Relaxed structures: InGaAlN3

Films of InGaAlN3 with (11-20) faces were cut to different thicknesses. Each has the bulk's composition, and bare surfaces. Indices refer to the conventional cell of the ordered crystal (P3m1). The in-plane lattice was held at the bulk's, and all atoms relaxed.

The (11-20) surface of InGaAlN3 (P3m1), 4.9 Å film, relaxed in PBEsol (VASP):
18
Lattice="8.0818 0 0 0 5.6439 0 0 0 16.2586" pbc="T T F"
N 2.442 4.719 6.296
In 3.435 0.851 6.474
N 5.496 1.022 6.492
N 8.068 2.908 6.617
Ga 6.251 2.692 6.74
Al 0.696 4.571 6.74
N 0 0.066 8.129
Ga 6.1 0.065 8.129
Al 0.623 1.907 8.129
N 2.494 1.888 8.129
In 3.29 3.826 8.129
N 5.433 3.873 8.129
Ga 6.251 2.692 9.519
Al 0.696 4.571 9.518
N 8.068 2.908 9.641
In 3.435 0.851 9.784
N 5.496 1.022 9.766
N 2.442 4.719 9.963

The (11-20) surface of InGaAlN3 (P3m1), 6.5 Å film, relaxed in PBEsol (VASP):
24
Lattice="8.0818 0 0 0 5.6439 0 0 0 17.8879" pbc="T T F"
N 2.437 4.698 6.249
In 3.43 0.825 6.481
N 5.488 1.036 6.528
N 8.066 2.909 6.691
Ga 6.254 2.692 6.832
Al 0.717 4.558 6.806
In 3.33 3.795 8
N 0.016 0.043 8.135
Ga 6.126 0.054 8.071
Al 0.626 1.879 8.103
N 2.494 1.87 8.091
N 5.465 3.863 8.138
N 5.465 1.041 9.75
N 0.016 2.865 9.753
Ga 6.126 2.876 9.817
Al 0.626 4.701 9.785
N 2.494 4.692 9.797
In 3.33 0.973 9.888
Al 0.717 1.736 11.082
Ga 6.254 5.514 11.056
N 8.066 0.087 11.197
In 3.43 3.647 11.407
N 5.488 3.858 11.36
N 2.437 1.876 11.639

The (11-20) surface of InGaAlN3 (P3m1), 8.1 Å film, relaxed in PBEsol (VASP):
30
Lattice="8.0818 0 0 0 5.6439 0 0 0 19.5172" pbc="T T F"
N 2.423 4.696 6.225
In 3.443 0.808 6.429
N 5.5 1.011 6.54
N 8.065 2.91 6.708
Ga 6.26 2.67 6.832
Al 0.713 4.561 6.817
N 2.498 1.868 8.026
In 3.32 3.796 7.985
Ga 6.129 0.048 8.121
Al 0.63 1.888 8.142
N 5.461 3.85 8.15
N 0.02 0.043 8.172
In 3.363 0.975 9.759
N 5.523 0.998 9.759
N 0.041 2.833 9.759
Ga 6.143 2.871 9.759
Al 0.608 4.705 9.759
N 2.483 4.69 9.759
N 0.02 0.043 11.345
Ga 6.129 0.048 11.396
Al 0.63 1.888 11.375
N 5.461 3.85 11.367
N 2.498 1.868 11.491
In 3.32 3.796 11.532
Ga 6.26 2.67 12.685
Al 0.713 4.561 12.7
N 8.065 2.91 12.809
N 5.5 1.011 12.977
In 3.443 0.808 13.088
N 2.423 4.696 13.293

The (11-20) surface of InGaAlN3 (P3m1), 9.8 Å film, relaxed in PBEsol (VASP):
36
Lattice="8.0818 0 0 0 5.6439 0 0 0 21.1465" pbc="T T F"
N 2.41 4.698 6.198
In 3.44 0.802 6.417
N 5.498 1.005 6.557
N 8.066 2.911 6.736
Al 0.712 4.564 6.831
Ga 6.263 2.663 6.853
In 3.331 3.785 7.934
N 2.498 1.865 8.01
Ga 6.132 0.036 8.129
N 0.02 0.041 8.188
Al 0.634 1.883 8.159
N 5.464 3.841 8.164
In 3.356 0.971 9.744
N 2.487 4.687 9.697
N 5.517 0.997 9.77
N 0.04 2.834 9.792
Ga 6.15 2.866 9.797
Al 0.615 4.703 9.79
Ga 6.15 0.044 11.349
N 0.04 0.012 11.355
Al 0.615 1.881 11.356
N 2.487 1.865 11.45
In 3.356 3.793 11.402
N 5.517 3.819 11.377
N 5.464 1.019 12.983
N 0.02 2.863 12.958
Ga 6.132 2.858 13.018
Al 0.634 4.705 12.988
N 2.498 4.687 13.137
In 3.331 0.963 13.212
Al 0.712 1.742 14.315
Ga 6.263 5.485 14.294
N 8.066 0.089 14.41
N 5.498 3.827 14.589
In 3.44 3.624 14.73
N 2.41 1.876 14.948
